Relaxed structures from a DFT study of S on O's site in LiNbO3 (R3c)

They can include metastable forms and reference structures, such as a clean host or a free molecule. Learned potentials proposed many of the starting structures, and made any amorphous part.

A periodic cell (Li38Nb38O113S, charge +3, atomic moments summing to 0.7 μB), relaxed in r2SCAN:
190
Lattice="7.7065 10.3818 4.6279 12.8441 -1.4831 -4.6279 -5.1376 11.8649 -4.6279" pbc="T T T"
O 8.534 8.832 -7.792
O 6.134 10.339 -7.813
O 8.62 11.591 -7.743
Li 8.046 13.337 -7.201
Li 10.444 8.825 -6.973
Li 5.106 8.854 -6.923
Nb 7.919 10.074 -6.501
Nb 2.536 10.389 -6.252
Nb 10.271 5.946 -6.241
Nb 10.265 14.841 -6.229
S 6.353 11.985 -5.966
O 9.272 4.582 -5.364
O 4.494 7.488 -5.369
O 9.576 7.495 -5.39
O 1.565 9.02 -5.364
O 11.844 9.014 -5.364
O 6.743 9.097 -5.385
O 4.205 10.184 -5.358
O 9.395 10.24 -5.369
O 1.88 11.935 -5.35
O 9.151 13.451 -5.432
O 11.922 14.624 -5.352
O 11.843 17.889 -5.372
O 12.139 2.999 -5.343
O 6.827 5.738 -5.335
O 11.929 5.747 -5.334
O -0.891 10.21 -5.345
O 12.149 11.921 -5.334
O 4.081 13.522 -5.341
O 6.758 14.694 -5.267
O 9.57 16.349 -5.337
Li 10.25 3.04 -4.719
Li 2.592 7.423 -4.62
Li 7.709 7.407 -4.583
Li 12.846 7.421 -4.621
Li 0 11.843 -4.616
Li 10.226 11.894 -4.637
Li 12.785 16.259 -4.609
Li 7.684 16.397 -4.618
Li 4.754 11.831 -4.383
Nb 10.166 -0.282 -4.159
Nb -2.501 13.316 -3.96
Nb 15.365 17.624 -4.042
Nb 7.728 4.44 -3.913
Nb 12.848 4.456 -3.945
Nb 0.028 8.917 -3.907
Nb 5.138 8.904 -3.93
Nb 10.28 8.901 -3.914
Nb 12.843 13.326 -3.897
Nb 2.494 13.372 -3.919
Nb 7.741 13.5 -3.86
Nb 10.271 17.791 -3.907
O 8.772 3.048 -3.063
O 3.558 3.084 -3.051
O 13.891 3.113 -3.093
O 11.261 7.53 -3.051
O 6.152 7.553 -3.069
O 8.599 8.714 -3.056
O 5.79 10.497 -3.097
O -1.555 11.957 -3.051
O 8.662 12.006 -3.116
O 6.046 13.18 -3.051
O 0.98 16.424 -3.058
O 16.402 16.392 -3.07
O 10.946 19.344 -3.059
O 8.651 -0.178 -3.028
O 5.832 1.548 -3.047
O 11.18 4.126 -3.038
O 6.048 4.264 -3.04
O 3.259 5.989 -3.038
O 8.408 5.969 -3.03
O 13.498 5.979 -3.04
O 1.004 7.542 -3.043
O -1.659 8.688 -3.047
O 3.478 8.721 -3.036
O 13.739 8.709 -3.034
O 10.949 10.441 -3.045
O 16.113 10.427 -3.016
O 0.696 10.455 -3.028
O 3.494 12.036 -3.003
O 13.847 11.99 -3.01
O 16.324 13.15 -3.02
O 0.842 13.202 -3.028
O 11.152 13.18 -3.047
O -1.918 14.858 -3.028
O 3.248 14.909 -3.04
O 8.472 14.934 -2.983
O 13.528 14.887 -3.044
O 11.285 16.444 -3.038
O 6.147 16.455 -3.037
O 3.465 17.619 -3.036
O 8.595 17.625 -3.03
O 13.766 17.616 -3.042
O 11.233 1.092 -2.577
Li 7.695 10.398 -2.358
Li 7.745 1.475 -2.323
Li 0.007 5.941 -2.322
Li 15.375 5.936 -2.307
Li 5.151 5.952 -2.344
Li 10.288 5.954 -2.307
Li 2.579 10.39 -2.282
Li 12.842 10.381 -2.306
Li -0.041 14.84 -2.267
Li 5.16 14.836 -2.307
Li 15.419 14.793 -2.284
Li 7.72 19.303 -2.304
Li 10.332 14.851 -2.249
Nb 0.005 2.971 -1.615
Nb 5.138 2.956 -1.648
Nb 2.566 7.42 -1.606
Nb 7.708 7.424 -1.6
Nb 12.824 7.419 -1.608
Nb 0.007 11.872 -1.577
Nb 5.146 11.884 -1.591
Nb 10.258 11.877 -1.622
Nb 15.438 11.851 -1.586
Nb 2.595 16.243 -1.637
Nb 12.865 16.3 -1.597
Nb 7.702 16.37 -1.558
Nb 5.147 20.748 -1.605
Nb 10.213 3.055 -1.543
O 1.895 0.056 -0.766
O 11.808 6.05 -0.75
O 17.197 8.869 -0.783
O 9.261 10.516 -0.754
O 1.834 17.834 -0.774
O 4.139 19.364 -0.784
O 1.667 20.573 -0.755
O 4.15 1.588 -0.748
O 1.657 2.778 -0.717
O 6.785 2.819 -0.719
O 4.424 4.497 -0.737
O 9.536 4.545 -0.698
O 1.553 6.053 -0.743
O 6.699 6.056 -0.745
O 4.237 7.23 -0.726
O 9.373 7.248 -0.712
O 14.498 7.193 -0.739
O 1.887 8.96 -0.727
O 7.009 8.962 -0.741
O 12.163 8.962 -0.732
O 4.144 10.519 -0.731
O 14.429 10.501 -0.726
O 19.524 10.507 -0.725
O 1.672 11.697 -0.698
O 6.808 11.698 -0.721
O 11.932 11.688 -0.735
O 4.458 13.429 -0.733
O 9.587 13.415 -0.735
O 14.753 13.391 -0.717
O 1.571 14.949 -0.719
O 6.717 14.972 -0.73
O 11.852 14.959 -0.725
O 4.235 16.149 -0.713
O 9.382 16.163 -0.699
O 7.006 17.889 -0.711
O 17.122 11.689 -0.639
Li 5.124 8.902 -0.061
Li 2.525 4.439 -0.007
Li 7.673 4.49 0.024
Li 15.282 8.831 -0.019
Li 10.267 8.922 -0.007
Li 2.585 13.347 0.032
Li 7.706 13.355 0.01
Li 12.845 13.351 -0.017
Li 5.161 17.808 0.02
Nb 5.1 5.852 0.651
Nb 10.287 5.97 0.741
Nb 2.57 10.375 0.717
Nb 7.711 10.373 0.698
Nb 12.823 10.399 0.696
Nb 5.149 14.836 0.716
Nb 10.268 14.84 0.715
O 3.464 5.742 1.612
O 5.84 7.439 1.551
O 10.997 7.497 1.582
O 3.559 8.99 1.559
O 8.713 9.017 1.564
O 13.847 9.034 1.565
O 6.031 10.185 1.587
O 11.169 10.204 1.579
O 8.377 11.913 1.592
O 6.138 13.464 1.572
O 8.594 14.649 1.6
O 5.828 16.368 1.6
Li 5.176 11.854 2.146
Li 7.756 7.398 2.237
Li 10.26 11.851 2.293
Nb 5.184 8.728 2.9
Li 7.73 10.386 4.461

A periodic cell (Li38Nb38O113S, charge +6), relaxed in r2SCAN:
190
Lattice="7.7065 10.3818 4.6279 12.8441 -1.4831 -4.6279 -5.1376 11.8649 -4.6279" pbc="T T T"
O 8.547 8.825 -7.739
O 8.528 11.667 -7.608
O 5.988 10.667 -7.517
Li 7.822 13.439 -7.034
Li 5.077 8.823 -6.894
Li 10.47 8.82 -6.926
S 5.3 11.82 -6.709
Nb 7.981 10.06 -6.508
Nb 10.229 14.838 -6.254
Nb 10.251 5.945 -6.232
Nb 2.472 10.285 -6.208
O 9.245 4.591 -5.371
O 4.497 7.493 -5.373
O 9.58 7.5 -5.378
O 11.844 9.009 -5.367
O 6.726 9.16 -5.416
O -0.852 10.196 -5.354
O 9.412 10.223 -5.356
O 1.898 11.916 -5.387
O 12.149 11.926 -5.357
O 9.178 13.421 -5.409
O 4.128 13.495 -5.37
O 6.789 14.492 -5.397
O 11.929 14.63 -5.375
O 11.839 17.902 -5.381
O 12.135 2.946 -5.322
O 11.926 5.723 -5.34
O 6.824 5.753 -5.336
O 1.568 8.95 -5.328
O 4.196 10.185 -5.348
O 9.579 16.329 -5.316
Li 10.259 3.129 -4.687
Li 12.758 16.282 -4.651
Li 2.603 7.393 -4.583
Li 7.714 7.43 -4.572
Li 12.842 7.41 -4.638
Li -0.016 11.861 -4.605
Li 10.253 11.861 -4.628
Li 7.686 16.385 -4.619
Li 4.949 11.876 -4.35
Nb 15.355 17.584 -4.085
Nb 12.87 4.467 -3.962
Nb 12.783 13.404 -3.974
Nb 7.711 4.451 -3.907
Nb -0.005 8.902 -3.874
Nb 5.151 8.899 -3.927
Nb 10.294 8.879 -3.9
Nb -2.573 13.333 -3.916
Nb 2.511 13.325 -3.946
Nb 7.799 13.502 -3.858
Nb 10.276 17.803 -3.906
O 8.763 3.054 -3.065
O 13.879 3.097 -3.076
O 6.167 7.552 -3.074
O 8.61 8.701 -3.053
O 10.945 10.444 -3.053
O 16.095 10.446 -3.061
O 5.832 10.477 -3.092
O 8.681 11.995 -3.1
O 13.779 11.964 -3.058
O 6.063 13.134 -3.141
O 11.153 13.188 -3.052
O 16.3 13.167 -3.077
O 3.258 14.874 -3.054
O 13.53 14.89 -3.06
O 0.992 16.415 -3.066
O 6.179 16.434 -3.067
O 16.404 16.399 -3.074
O 11.298 16.456 -3.053
O 10.959 19.382 -3.057
O 5.833 1.567 -3.047
O 3.558 3.087 -3.047
O 11.192 4.151 -3.038
O 6.04 4.268 -3.043
O 3.279 5.995 -3.045
O 8.41 5.967 -3.026
O 13.518 5.974 -3.048
O 1.014 7.549 -3.028
O 11.277 7.516 -3.04
O -1.68 8.689 -3.031
O 3.494 8.719 -3.025
O 13.729 8.708 -3.028
O 0.676 10.456 -3.04
O -1.597 11.986 -3.031
O 3.534 12.002 -3.037
O 0.864 13.169 -3.05
O -1.916 14.862 -3.037
O 8.484 14.949 -2.99
O 3.483 17.606 -3.036
O 8.608 17.645 -3.024
O 13.773 17.642 -3.032
O 11.006 1.174 -2.892
O 9.048 -0.098 -2.799
Li 7.722 10.37 -2.372
Li 7.692 1.561 -2.268
Li 15.389 5.944 -2.308
Li 0.004 6.018 -2.342
Li 5.182 5.953 -2.336
Li 10.29 5.963 -2.311
Li 12.774 10.334 -2.346
Li 2.56 10.387 -2.292
Li -0.036 14.819 -2.323
Li 5.195 14.817 -2.342
Li 15.435 14.813 -2.291
Li 10.34 14.875 -2.267
Li 7.698 19.291 -2.331
Nb 0.119 3.11 -1.762
Nb 15.234 11.907 -1.762
Nb 2.614 16.204 -1.671
Nb 5.129 2.943 -1.621
Nb 10.227 3.076 -1.583
Nb 2.586 7.421 -1.6
Nb 7.722 7.417 -1.593
Nb 12.828 7.397 -1.605
Nb 0.004 11.871 -1.583
Nb 5.165 11.865 -1.642
Nb 10.268 11.874 -1.623
Nb 12.895 16.334 -1.624
Nb 7.706 16.379 -1.553
Nb 5.187 20.742 -1.6
O 11.821 6.031 -0.751
O 14.509 7.166 -0.751
O 17.154 8.89 -0.778
O 9.286 10.507 -0.753
O 17.104 11.852 -0.787
O 14.73 13.413 -0.752
O 1.836 17.818 -0.778
O 4.128 19.397 -0.762
O 1.942 0.06 -0.741
O 4.135 1.62 -0.7
O 1.658 2.773 -0.725
O 6.807 2.795 -0.738
O 4.43 4.506 -0.734
O 9.561 4.525 -0.684
O 1.561 6.041 -0.748
O 6.703 6.058 -0.741
O 4.247 7.238 -0.712
O 9.391 7.232 -0.707
O 1.904 8.968 -0.732
O 7.037 8.962 -0.738
O 12.207 8.957 -0.717
O 14.513 10.522 -0.697
O 4.188 10.552 -0.681
O 1.676 11.68 -0.723
O 6.794 11.702 -0.687
O 11.966 11.679 -0.747
O 4.5 13.401 -0.733
O 9.603 13.41 -0.736
O 1.58 14.94 -0.731
O 6.721 14.973 -0.746
O 11.862 14.961 -0.742
O 4.249 16.145 -0.733
O 9.393 16.165 -0.707
O 6.997 17.89 -0.701
O 1.623 20.611 -0.677
Li 15.27 8.789 -0.085
Li 5.15 8.903 -0.087
Nb 17.969 10.391 -0.11
Li 2.608 13.332 -0.083
Li 7.715 13.36 -0.079
Li 2.543 4.434 -0.001
Li 7.676 4.476 -0.003
Li 10.299 8.903 -0.014
Li 12.861 13.36 -0.002
Li 5.15 17.807 0.021
Nb 5.105 5.841 0.651
Nb 10.3 5.958 0.744
Nb 2.544 10.37 0.713
Nb 7.75 10.367 0.69
Nb 12.843 10.425 0.678
Nb 5.15 14.863 0.704
Nb 10.369 14.857 0.655
Li 5.149 11.844 1.253
O 13.953 9.084 1.549
O 3.468 5.739 1.615
O 5.862 7.431 1.572
O 11.003 7.492 1.591
O 3.569 9.01 1.569
O 8.735 9.03 1.597
O 6.065 10.179 1.591
O 11.218 10.194 1.597
O 8.412 11.919 1.576
O 6.146 13.475 1.56
O 8.617 14.709 1.567
O 5.83 16.38 1.602
Li 7.786 7.383 2.189
Li 10.287 11.837 2.314
Nb 5.186 8.712 2.872
O 6.815 11.9 3.801
Li 7.809 10.308 4.135

A periodic cell (Li38Nb38O113S, charge +5, atomic moments summing to 0.7 μB), relaxed in r2SCAN:
190
Lattice="7.7065 10.3818 4.6279 12.8441 -1.4831 -4.6279 -5.1376 11.8649 -4.6279" pbc="T T T"
O 8.387 8.964 -7.78
O 8.57 11.674 -7.659
O 5.962 10.604 -7.578
Li 10.364 8.855 -6.98
Li 7.835 13.396 -7.021
Li 5.062 8.819 -6.902
S 5.385 11.772 -6.707
Nb 7.916 10.174 -6.355
Nb 10.236 14.839 -6.263
Nb 10.251 5.964 -6.233
Nb 2.491 10.312 -6.223
O 9.242 4.606 -5.377
O 4.476 7.481 -5.361
O 9.57 7.521 -5.384
O 11.852 9.011 -5.352
O 6.717 9.113 -5.364
O -0.861 10.209 -5.359
O 4.2 10.163 -5.35
O 1.913 11.927 -5.396
O 12.151 11.934 -5.361
O 9.2 13.427 -5.407
O 4.141 13.503 -5.358
O 6.8 14.526 -5.398
O 11.93 14.652 -5.369
O 11.834 17.905 -5.384
O 12.128 2.952 -5.335
O 11.919 5.731 -5.342
O 6.814 5.758 -5.337
O 1.561 8.978 -5.341
O 9.445 10.257 -5.317
O 9.574 16.334 -5.331
Li 10.255 3.136 -4.699
Li 2.578 7.402 -4.594
Li 7.708 7.426 -4.579
Li 12.833 7.409 -4.633
Li -0.002 11.868 -4.61
Li 10.274 11.884 -4.611
Li 12.794 16.309 -4.638
Li 7.681 16.368 -4.624
Li 4.95 11.862 -4.372
Nb 12.865 4.457 -3.96
Nb 12.779 13.416 -3.978
Nb 15.36 17.696 -4.021
Nb 7.713 4.451 -3.911
Nb -0.015 8.915 -3.885
Nb 5.135 8.886 -3.913
Nb 10.291 8.889 -3.898
Nb -2.567 13.342 -3.915
Nb 2.526 13.358 -3.93
Nb 7.786 13.481 -3.878
Nb 10.269 17.797 -3.914
O 5.843 1.568 -3.05
O 8.762 3.055 -3.071
O 13.867 3.088 -3.075
O 11.182 4.153 -3.053
O 6.15 7.542 -3.057
O 5.822 10.465 -3.082
O 16.084 10.453 -3.071
O 8.678 11.995 -3.087
O 13.773 11.971 -3.064
O 6.055 13.132 -3.146
O 11.148 13.189 -3.058
O 16.294 13.181 -3.081
O 13.527 14.893 -3.054
O 0.987 16.431 -3.057
O 6.165 16.437 -3.065
O 16.393 16.448 -3.061
O 10.948 19.374 -3.071
O 3.56 3.092 -3.048
O 6.039 4.271 -3.048
O 3.259 5.994 -3.047
O 8.405 5.969 -3.029
O 13.508 5.969 -3.048
O 11.274 7.513 -3.044
O 0.994 7.554 -3.035
O -1.695 8.721 -3.038
O 3.468 8.723 -3.023
O 8.609 8.703 -3.047
O 13.724 8.712 -3.028
O 10.951 10.439 -3.029
O 0.678 10.458 -3.043
O -1.586 11.982 -3.041
O 3.536 12.004 -3.045
O 0.874 13.176 -3.05
O -1.895 14.883 -3.044
O 3.247 14.893 -3.037
O 8.458 14.937 -3.003
O 11.282 16.451 -3.048
O 3.477 17.617 -3.038
O 8.601 17.641 -3.027
O 13.737 17.637 -3.039
O 11.045 1.148 -2.891
O 9.058 -0.1 -2.836
Li 7.724 1.528 -2.275
Li 5.162 5.943 -2.333
Li 15.381 5.946 -2.312
Li -0.006 6.003 -2.344
Li 10.285 5.956 -2.311
Li 12.781 10.339 -2.338
Li 2.555 10.401 -2.3
Li 7.713 10.371 -2.348
Li -0.021 14.822 -2.326
Li 5.171 14.827 -2.341
Li 15.434 14.842 -2.303
Li 10.318 14.87 -2.267
Li 7.703 19.307 -2.325
Nb 15.231 11.918 -1.768
Nb 0.1 3.078 -1.739
Nb 5.142 2.943 -1.623
Nb 10.233 3.065 -1.584
Nb 2.571 7.426 -1.604
Nb 7.719 7.416 -1.593
Nb 12.82 7.4 -1.608
Nb -0.012 11.867 -1.589
Nb 5.156 11.871 -1.647
Nb 10.263 11.873 -1.619
Nb 2.589 16.272 -1.635
Nb 12.875 16.327 -1.615
Nb 7.696 16.382 -1.563
Nb 5.169 20.766 -1.601
O 1.548 6.04 -0.753
O 14.501 7.168 -0.755
O 17.125 8.893 -0.813
O 17.094 11.86 -0.793
O 14.724 13.42 -0.754
O 1.858 17.869 -0.765
O 1.927 0.076 -0.748
O 4.149 1.617 -0.719
O 1.664 2.782 -0.736
O 6.815 2.804 -0.735
O 4.434 4.509 -0.741
O 9.565 4.524 -0.692
O 11.817 6.032 -0.749
O 6.706 6.056 -0.735
O 4.234 7.236 -0.722
O 9.39 7.233 -0.711
O 1.884 8.964 -0.731
O 7.034 8.964 -0.74
O 12.201 8.958 -0.716
O 9.279 10.514 -0.745
O 14.5 10.526 -0.715
O 4.175 10.555 -0.694
O 1.67 11.684 -0.733
O 6.786 11.702 -0.693
O 11.964 11.689 -0.745
O 4.491 13.405 -0.736
O 9.594 13.413 -0.737
O 1.572 14.961 -0.73
O 6.712 14.977 -0.747
O 11.85 14.956 -0.739
O 4.242 16.157 -0.73
O 9.378 16.16 -0.712
O 6.991 17.891 -0.705
O 4.133 19.423 -0.744
O 1.616 20.635 -0.72
Li 15.257 8.79 -0.084
Li 5.138 8.908 -0.088
Nb 17.926 10.382 -0.097
Li 2.592 13.345 -0.104
Li 7.704 13.363 -0.07
Li 2.546 4.437 -0.009
Li 7.686 4.478 0.02
Li 10.291 8.908 -0.009
Li 12.852 13.367 0.003
Li 5.128 17.826 0.017
Nb 5.099 5.846 0.647
Nb 10.297 5.969 0.742
Nb 2.533 10.374 0.704
Nb 7.737 10.365 0.701
Nb 12.841 10.43 0.676
Nb 10.343 14.85 0.666
Nb 5.144 14.871 0.699
Li 5.14 11.857 1.253
O 13.948 9.088 1.54
O 3.458 5.749 1.602
O 5.851 7.44 1.559
O 11 7.496 1.591
O 3.553 9.008 1.551
O 8.734 9.02 1.582
O 6.039 10.185 1.561
O 11.212 10.207 1.589
O 8.402 11.921 1.572
O 6.135 13.481 1.554
O 8.6 14.69 1.573
O 5.815 16.392 1.598
Li 7.772 7.394 2.239
Li 10.281 11.848 2.32
Nb 5.174 8.724 2.864
O 6.795 11.893 3.828
Li 7.821 10.315 4.481

A periodic cell (Li16Nb16O47S, charge +2), relaxed in r2SCAN:
80
Lattice="-5.1376 -8.8986 0 -10.2753 0 0 -5.1376 -2.9662 -9.2559" pbc="T T T"
Nb -15.431 -6.047 -8.658
Nb -10.272 -5.936 -8.608
Nb -18.034 -10.378 -8.518
Nb -12.802 -10.401 -8.517
O -14.577 -4.479 -7.788
O -14.368 -7.307 -7.735
O -9.238 -7.288 -7.707
O -11.915 -6.175 -7.678
O -6.766 -6.135 -7.674
O -9.612 -4.393 -7.749
O -11.871 -2.876 -7.708
O -6.629 -2.902 -7.721
O -14.472 -10.583 -7.633
O -17.262 -8.869 -7.629
O -12.096 -8.912 -7.591
O -9.379 -10.536 -7.542
Li -15.349 -8.915 -6.959
Li -10.227 -8.812 -6.998
Li -12.736 -4.55 -6.976
Li -7.745 -4.451 -7.047
Nb -5 -3.303 -6.419
Nb -7.71 -7.497 -6.285
Nb -10.354 -3.013 -6.307
Nb -12.834 -7.417 -6.241
O -6.076 -4.507 -5.464
O -8.66 -3.317 -5.455
O -8.755 -8.799 -5.373
O -13.953 -8.695 -5.416
O -13.495 -5.89 -5.356
O -11.301 -4.387 -5.401
O -13.722 -3.175 -5.353
O -16.018 -10.376 -5.321
O -11.167 -7.7 -5.311
O -16.356 -7.589 -5.31
O -8.432 -5.932 -5.345
Li -13.642 -10.445 -4.911
S -6.326 -1.82 -4.854
Li -10.357 -5.951 -4.679
Li -15.35 -5.959 -4.581
Li -2.609 -1.518 -4.622
Nb -7.765 -4.603 -4.068
Nb -15.458 -8.817 -3.908
Nb -12.796 -4.441 -3.908
Nb -10.21 -8.772 -3.793
O -6.762 -2.758 -3.508
O -12.133 -2.892 -3.057
O -9.198 -1.303 -3.116
O -6.815 -9.048 -3.015
O -14.704 -7.334 -3.024
O -9.45 -7.223 -3.007
O -11.767 -5.796 -3.049
O -6.681 -5.77 -3.045
O -4.198 -4.647 -3.03
O -9.281 -4.531 -2.995
O -4.1 -1.32 -3.03
O -11.816 -8.895 -2.813
Li -10.221 -2.907 -2.377
Li -12.827 -7.298 -2.295
Li -5.04 -2.96 -2.34
Li -7.633 -7.382 -2.22
Nb -10.224 -5.958 -1.579
Nb -5.128 -5.913 -1.604
Nb -2.556 -1.477 -1.597
Nb -7.729 -1.381 -1.63
O -8.652 -2.848 -0.857
O -10.974 -4.373 -0.763
O -5.838 -4.381 -0.764
O -3.548 -2.868 -0.761
O -6.045 -1.712 -0.79
O -13.568 -8.839 -0.672
O -8.373 -8.85 -0.707
O -6.128 -7.283 -0.748
O -11.244 -7.243 -0.672
O -13.734 -6.13 -0.684
O -8.575 -6.103 -0.661
O -11.135 -1.664 -0.747
Li -5.206 -8.909 -0.117
Li -7.696 -4.415 -0.039
Li -2.592 -4.449 -0.043
Li -5.14 -0.017 -0.035

A periodic cell (Li16Nb16O47S, charge +4), relaxed in r2SCAN:
80
Lattice="-5.1376 -8.8986 0 -10.2753 0 0 -5.1376 -2.9662 -9.2559" pbc="T T T"
Li -10.275 -2.984 -9.164
Nb -15.456 -6.035 -8.742
Nb -17.919 -10.407 -8.537
Nb -12.884 -10.417 -8.51
Nb -10.281 -5.894 -8.518
Li -10.272 -8.915 -8.312
O -9.358 -10.673 -7.672
O -12.213 -8.828 -7.667
O -9.24 -7.287 -7.682
O -14.551 -10.578 -7.631
O -17.343 -8.852 -7.622
O -14.536 -7.345 -7.612
O -11.932 -6.183 -7.623
O -6.789 -6 -7.627
O -14.569 -4.57 -7.634
O -9.586 -4.386 -7.622
O -11.828 -2.882 -7.644
O -6.677 -2.758 -7.512
Li -15.509 -8.991 -6.88
Li -12.665 -4.529 -6.906
Li -7.745 -4.318 -6.863
Nb -4.972 -3.297 -6.461
Nb -7.613 -7.217 -6.357
Nb -13.07 -7.432 -6.338
Nb -10.292 -2.963 -6.198
S -10.309 -9.032 -5.963
O -8.851 -8.754 -5.351
O -16.118 -10.324 -5.318
O -13.838 -8.811 -5.315
O -11.093 -7.742 -5.339
O -16.365 -7.625 -5.327
O -13.491 -5.912 -5.327
O -8.411 -5.87 -5.324
O -11.297 -4.332 -5.327
O -6.124 -4.299 -5.335
O -8.616 -3.157 -5.311
O -13.773 -3.114 -5.299
Li -10.262 -5.871 -4.609
Li -5.143 -5.948 -4.585
Li -12.848 -1.518 -4.589
Li -7.934 -1.521 -4.473
Nb -15.469 -8.924 -3.888
Nb -12.816 -4.45 -3.887
Nb -7.707 -4.423 -3.901
Nb -10.278 -8.897 -3.542
O -12.027 -9.086 -2.989
O -6.87 -9.096 -3.014
O -14.752 -7.377 -3.044
O -11.838 -5.837 -3.033
O -6.731 -5.816 -3.036
O -9.382 -4.64 -2.996
O -4.242 -4.647 -3.042
O -12.157 -2.913 -2.981
O -7.023 -2.872 -3.043
O -4.17 -1.456 -2.961
O -9.308 -1.365 -2.992
O -9.501 -7.321 -2.94
Li -10.271 -2.977 -2.505
Li -12.901 -7.402 -2.281
Li -5.15 -3.034 -2.272
Li -7.642 -7.412 -2.246
Nb -5.151 -5.934 -1.701
Nb -10.261 -5.939 -1.589
Nb -7.735 -1.524 -1.55
Nb -2.548 -1.508 -1.546
O -13.522 -8.891 -0.693
O -8.38 -8.851 -0.679
O -11.277 -7.31 -0.725
O -6.154 -7.226 -0.658
O -13.824 -6.187 -0.653
O -11.07 -4.4 -0.693
O -5.755 -4.44 -0.664
O -8.709 -2.946 -0.695
O -3.543 -2.844 -0.683
O -6.045 -1.686 -0.691
O -8.65 -6.09 -0.643
O -11.129 -1.618 -0.644
Li -15.394 -8.793 -0.184
Li -7.616 -4.502 -0.051
Li -2.703 -4.525 -0.075

A periodic cell (Li16Nb16O47S, charge +4), relaxed in r2SCAN:
80
Lattice="-5.1376 -8.8986 0 -10.2753 0 0 -5.1376 -2.9662 -9.2559" pbc="T T T"
Li -12.821 -7.444 -9.198
Nb -15.464 -6.083 -8.632
Nb -10.292 -5.923 -8.57
Nb -12.868 -10.358 -8.503
Nb -18.032 -10.346 -8.529
O -17.25 -8.832 -7.66
O -14.423 -7.288 -7.653
O -9.245 -7.267 -7.685
O -14.599 -4.481 -7.685
O -9.622 -4.36 -7.736
O -11.919 -2.86 -7.679
O -14.502 -10.564 -7.593
O -12.172 -8.824 -7.64
O -11.92 -6.154 -7.623
O -6.792 -6.027 -7.572
O -6.642 -2.77 -7.592
O -9.388 -10.507 -7.544
Li -10.282 -8.793 -7.112
Li -7.76 -4.307 -7.025
Li -15.372 -8.94 -6.889
Li -12.765 -4.574 -6.918
Nb -4.978 -3.249 -6.466
Nb -7.627 -7.407 -6.356
Nb -10.409 -3.058 -6.316
Nb -12.841 -7.413 -6.2
O -8.63 -8.872 -5.406
O -11.343 -4.39 -5.374
O -8.693 -3.343 -5.425
O -15.965 -10.383 -5.301
O -13.95 -8.671 -5.345
O -11.153 -7.811 -5.311
O -16.356 -7.576 -5.292
O -8.477 -6.002 -5.271
O -13.508 -5.877 -5.33
O -6.144 -4.233 -5.347
O -13.759 -3.118 -5.307
Li -13.903 -10.467 -5.033
Li -10.439 -5.98 -4.658
Li -5.106 -5.881 -4.557
Li -12.721 -1.574 -4.622
S -6.711 -1.561 -4.262
Nb -7.831 -4.63 -4.063
Nb -9.882 -8.792 -3.973
Nb -12.846 -4.423 -3.882
Nb -15.465 -8.803 -3.85
O -11.86 -9.227 -3.183
O -6.847 -2.775 -3.211
O -6.854 -9.045 -3.005
O -14.724 -7.325 -2.981
O -9.493 -7.283 -2.98
O -11.8 -5.804 -3.041
O -6.698 -5.76 -3.045
O -4.234 -4.635 -3.009
O -12.147 -2.89 -3.021
O -4.116 -1.366 -3.001
O -9.24 -1.316 -3.045
O -9.332 -4.558 -2.949
Li -10.273 -2.915 -2.444
Li -12.877 -7.283 -2.281
Li -5.046 -2.977 -2.253
Li -7.644 -7.375 -2.168
Nb -10.29 -5.952 -1.575
Nb -5.178 -5.89 -1.585
Nb -2.548 -1.478 -1.551
Nb -7.812 -1.463 -1.498
O -13.588 -8.82 -0.686
O -8.364 -8.842 -0.668
O -11.306 -7.309 -0.744
O -6.169 -7.249 -0.721
O -13.769 -6.128 -0.68
O -8.644 -6.107 -0.66
O -11.041 -4.4 -0.679
O -5.851 -4.339 -0.736
O -8.697 -2.899 -0.716
O -3.571 -2.842 -0.726
O -11.136 -1.654 -0.684
O -6.093 -1.647 -0.735
Li -5.236 -8.851 -0.145
Li -2.691 -4.463 -0.11
Li -10.275 -8.91 -0.046
